Relaxed structures: Ti3Nb2Al2C3

One point defect at a time was put into Ti3Nb2Al2C3: Ti-on-Al antisite; Ti vacancy (6-fold site); Nb vacancy. The perfect cell has 40 atoms. Its lattice was held, and the atoms relaxed.

Ti3Nb2Al2C3 (R-3m), relaxed in r2SCAN:
{"group": "R-3m", "cell": {"a": 3.081, "c": 48.965}, "sites": [["Al", "6c", 0, 0, 0.403], ["C", "3a", 0, 0, 0], ["C", "6c", 0, 0, 0.1406], ["Nb", "6c", 0, 0, 0.2174], ["Ti", "3b", 0, 0, 0.5], ["Ti", "6c", 0, 0, 0.31]]}

Ti3Nb2Al2C3 (R-3m), relaxed in PBEsol:
{"group": "R-3m", "cell": {"a": 3.063, "c": 48.64}, "sites": [["Al", "6c", 0, 0, 0.4029], ["C", "3a", 0, 0, 0], ["C", "6c", 0, 0, 0.1407], ["Nb", "6c", 0, 0, 0.2173], ["Ti", "3b", 0, 0, 0.5], ["Ti", "6c", 0, 0, 0.31]]}

A neutral Ti-on-Al antisite in Ti3Nb2Al2C3 (R-3m), 40-atom cell, relaxed in r2SCAN:
{"group": "R3m", "cell": {"a": 6.162, "c": 48.965}, "sites": [["Al", "3a", 0, 0, 0.0969], ["Al", "9b", 0.0005, 0.5002, 0.0968], ["Al", "9b", 0.1693, 0.3387, 0.2363], ["C", "3a", 0, 0, 0.3596], ["C", "3a", 0, 0, 0.4995], ["C", "3a", 0, 0, 0.6414], ["C", "9b", 0.0001, 0.5001, 0.3596], ["C", "9b", 0.1669, 0.3337, 0.8326], ["C", "9b", 0.1673, 0.3346, 0.9743], ["Nb", "3a", 0, 0, 0.2825], ["Nb", "3a", 0, 0, 0.7176], ["Nb", "9b", 0.0001, 0.5001, 0.7176], ["Nb", "9b", 0.0016, 0.5008, 0.2831], ["Ti", "3a", 0, 0, 0.0003], ["Ti", "3a", 0, 0, 0.1903], ["Ti", "3a", 0, 0, 0.8093], ["Ti", "3a", 0, 0, 0.9042], ["Ti", "9b", 0.0007, 0.5003, 0.0003], ["Ti", "9b", 0.001, 0.5005, 0.8095], ["Ti", "9b", 0.1675, 0.335, 0.5226]]}

A neutral Ti-on-Al antisite in Ti3Nb2Al2C3 (R-3m), 40-atom cell, relaxed in PBEsol:
{"group": "R3m", "cell": {"a": 6.125, "c": 48.64}, "sites": [["Al", "3a", 0, 0, 0.5969], ["Al", "9b", 0.0004, 0.5002, 0.5969], ["Al", "9b", 0.1686, 0.3372, 0.7363], ["C", "3a", 0, 0, 0.1413], ["C", "3a", 0, 0, 0.8595], ["C", "3a", 0, 0, 0.9996], ["C", "9b", 0.0001, 0.5001, 0.8595], ["C", "9b", 0.1668, 0.3336, 0.3328], ["C", "9b", 0.1673, 0.3345, 0.4743], ["Nb", "3a", 0, 0, 0.2174], ["Nb", "3a", 0, 0, 0.7826], ["Nb", "9b", 0.0001, 0.5001, 0.2174], ["Nb", "9b", 0.0013, 0.5007, 0.7831], ["Ti", "3a", 0, 0, 0.3094], ["Ti", "3a", 0, 0, 0.4042], ["Ti", "3a", 0, 0, 0.5002], ["Ti", "3a", 0, 0, 0.6902], ["Ti", "9b", 0.0006, 0.5003, 0.5002], ["Ti", "9b", 0.0009, 0.5004, 0.3097], ["Ti", "9b", 0.1672, 0.3345, 0.0227]]}

A neutral Ti vacancy (6-fold site) in Ti3Nb2Al2C3 (R-3m), 40-atom cell, relaxed in r2SCAN:
{"group": "R-3m", "cell": {"a": 6.162, "c": 48.965}, "sites": [["Al", "6c", 0, 0, 0.0966], ["Al", "18h", 0.0051, 0.5026, 0.0968], ["C", "3b", 0, 0, 0.5], ["C", "6c", 0, 0, 0.3586], ["C", "9d", 0, 0.5, 0.5], ["C", "18h", 0.01, 0.505, 0.3605], ["Nb", "6c", 0, 0, 0.2822], ["Nb", "18h", 0.0049, 0.5024, 0.716], ["Ti", "6c", 0, 0, 0.1902], ["Ti", "9e", 0, 0.5, 0], ["Ti", "18h", 0.0001, 0.5, 0.1899]]}

A neutral Ti vacancy (6-fold site) in Ti3Nb2Al2C3 (R-3m), 40-atom cell, relaxed in PBEsol:
{"group": "R-3m", "cell": {"a": 6.125, "c": 48.64}, "sites": [["Al", "6c", 0, 0, 0.4034], ["Al", "18h", 0.0038, 0.5019, 0.5968], ["C", "3a", 0, 0, 0], ["C", "6c", 0, 0, 0.1415], ["C", "9e", 0, 0.5, 0], ["C", "18h", 0.008, 0.504, 0.8602], ["Nb", "6c", 0, 0, 0.2175], ["Nb", "18h", 0.0042, 0.5021, 0.2159], ["Ti", "6c", 0, 0, 0.3099], ["Ti", "9d", 0, 0.5, 0.5], ["Ti", "18h", 0.0001, 0.5, 0.6899]]}

A neutral Nb vacancy in Ti3Nb2Al2C3 (R-3m), 40-atom cell, relaxed in r2SCAN:
{"group": "R3m", "cell": {"a": 6.162, "c": 48.965}, "sites": [["Al", "3a", 0, 0, 0.4032], ["Al", "3a", 0, 0, 0.596], ["Al", "9b", 0.0013, 0.5007, 0.4032], ["Al", "9b", 0.1676, 0.3352, 0.9298], ["C", "3a", 0, 0, 0.0002], ["C", "3a", 0, 0, 0.1415], ["C", "3a", 0, 0, 0.8598], ["C", "9b", 0.0002, 0.5001, 0.1408], ["C", "9b", 0.1669, 0.3337, 0.3333], ["C", "9b", 0.1691, 0.3383, 0.1929], ["Nb", "3a", 0, 0, 0.7832], ["Nb", "9b", 0.0015, 0.5008, 0.7831], ["Nb", "9b", 0.0053, 0.5027, 0.2158], ["Ti", "3a", 0, 0, 0.3103], ["Ti", "3a", 0, 0, 0.4994], ["Ti", "3a", 0, 0, 0.6901], ["Ti", "9b", 0.0003, 0.5001, 0.6902], ["Ti", "9b", 0.1668, 0.3336, 0.6434], ["Ti", "9b", 0.1694, 0.3388, 0.8339]]}

A neutral Nb vacancy in Ti3Nb2Al2C3 (R-3m), 40-atom cell, relaxed in PBEsol:
{"group": "R3m", "cell": {"a": 6.125, "c": 48.64}, "sites": [["Al", "3a", 0, 0, 0.096], ["Al", "3a", 0, 0, 0.9031], ["Al", "9b", 0.0011, 0.5006, 0.9031], ["Al", "9b", 0.1679, 0.3358, 0.4298], ["C", "3a", 0, 0, 0.3595], ["C", "3a", 0, 0, 0.5001], ["C", "3a", 0, 0, 0.6415], ["C", "9b", 0.0003, 0.5001, 0.641], ["C", "9b", 0.1669, 0.3337, 0.8333], ["C", "9b", 0.1678, 0.3357, 0.693], ["Nb", "3a", 0, 0, 0.2833], ["Nb", "9b", 0.0014, 0.5007, 0.2832], ["Nb", "9b", 0.0047, 0.5024, 0.7157], ["Ti", "3a", 0, 0, 0.1901], ["Ti", "3a", 0, 0, 0.8103], ["Ti", "3a", 0, 0, 0.9995], ["Ti", "9b", 0.0003, 0.5001, 0.1901], ["Ti", "9b", 0.1667, 0.3334, 0.1434], ["Ti", "9b", 0.169, 0.338, 0.3339]]}
